Relaxed structures: CrFe2Co

Superlattices of CrFe2Co and CrFe2Ru were built with (001) interfaces. Each has n planes of Co and then n of Ru, and n was varied. Each stands free: its atoms and lattice relaxed, so the two kinds of layer share one in-plane lattice. The two pure crystals are given unstrained, in the same structure.

CrFe2Co (I-4m2), spin-polarized, relaxed in PBEsol (GPAW) (doubtful):
{"group": "I-4m2", "cell": {"a": 3.46, "c": 6.908}, "sites": [["Co", "2c", 0, 0.5, 0.25], ["Cr", "2a", 0, 0, 0], ["Fe", "2b", 0, 0, 0.5], ["Fe", "2d", 0, 0.5, 0.75]]}
